Computed properties of NaSbO2 (C2/c)

NaSbO2 was built from NaBiO2 (C2/c) by replacing Bi by Sb.

We optimised the atoms and lattice with plane-wave PBE in VASP, keeping the symmetry. We then ran the hybrid HSE06 (VASP) and r2SCAN (VASP) on the result. For comparison we relaxed it with the machine-learned potential MACE-MPA-0.

Computing times, on virtual CPUs of a shared server
Method | k-points | One run
PBE (VASP) | 6×6×6 | 98 s on 1 CPU
r2SCAN (VASP) | 6×6×6 | 2.6 min on 2 CPUs
HSE06 (VASP) | 3×3×3 | 3.6 min on 2 CPUs
MACE-MPA-0 | n/a | under 1 s on 1 CPU
One run is the wall time to compute the 8-atom cell from scratch, at fixed geometry with those k-points, plus any analysis of its bands, orbitals and charges, which differs between methods.

The HSE06 k-mesh misses a band edge, which was reached by a step of 0.56 eV along the PBE bands. In PBE, the valence edge lies off the points of symmetry and was only roughly located, which at times puts the hole mass 10% or more off.

data_NaSbO2
_symmetry_space_group_name_H-M 'C2/c'
_symmetry_Int_Tables_number 15
_cell_length_a 7.552
_cell_length_b 7.776
_cell_length_c 5.628
_cell_angle_alpha 90
_cell_angle_beta 128.5
_cell_angle_gamma 90
loop_
_atom_site_label
_atom_site_fract_x
_atom_site_fract_y
_atom_site_fract_z
O1 0.202 0.0566 0.2449
Na1 0 0.3814 0.25
Sb1 0 0.1077 0.75

Na has 6 O at 2.33 to 2.96 Å; Sb has 4 O at 2.00 to 2.23 Å.

At 0 K, PBE finds no imaginary vibration at the zone centre.

Property | Method and value
Band gap (eV) | PBE gives 1.48, HSE06 gives 2.42, r2SCAN gives 1.80
Formation energy (eV/atom) | PBE gives −1.518, MACE-MPA-0 gives −1.655
Volume per atom (Å³) | PBE gives 16.17, MACE-MPA-0 gives 16.08
Mean static permittivity | PBE gives 18.6
Bulk modulus (GPa) | PBE gives 30, MACE-MPA-0 gives 37
Harmonic-mean electron mass (m_e) | PBE gives 0.477, r2SCAN gives 0.450
Harmonic-mean hole mass (m_e) | PBE gives 1.08, r2SCAN gives 1.08

In PBE the gap is nearly direct; the valence edge is mainly O p; the conduction edge is mainly Sb p and O p.